Monoclinic CuInSe2 from first principles

CuInSe2 was built from CuInS2 (C2/m; itself made from FeO by substitution) by replacing S by Se.

The geometry is from PBE (VASP, 500 eV cutoff) under symmetry constraints.

Computing times, on virtual CPUs of a shared server
Method | k-points | One run
PBE (VASP) | 13×13×7 | 3.6 min on 4 CPUs
One run is the wall time to compute the 4-atom cell from scratch, at fixed geometry with those k-points, plus any analysis of its bands, orbitals and charges, which differs between methods.

The density of states is a broadened average over interpolated bands, and can be 20% or more from the value at the Fermi level itself. The Fermi velocity is from interpolated bands, which at times puts it 10 to 20% too low.

The crystal is monoclinic (C2/m). Its primitive cell in JSON:
{"lattice_angstrom": [[3.4504, -1.9235, -0.0622], [3.4504, 1.9235, -0.0622], [-2.3528, 0.0, 6.3592]], "species": ["Se", "Se", "Cu", "In"], "fractional": [[0.2776, 0.2776, 0.7737], [0.7224, 0.7224, 0.2263], [0.0, 0.0, 0.0], [0.5, 0.5, 0.5]]}

Formation energy (eV/atom): PBE gives −0.270
Volume per atom (Å³): PBE gives 20.96
Density of states at E_F (states/eV per atom): PBE gives 0.43
Mean Fermi velocity (10⁵ m/s): PBE gives 4.4

It has no band gap in PBE, and the states at the Fermi level are mainly Se p and Cu d.

A sample of this composition has been made, with a cell that fits I-42d (quoted by Mobarak et al., 2020).

At 0 K, local-orbital PBE in the program CP2K finds no imaginary vibration at the zone centre. The machine-learned potential PET-MAD-S 1.6 relaxes the crystal into a higher symmetry, or very nearly so.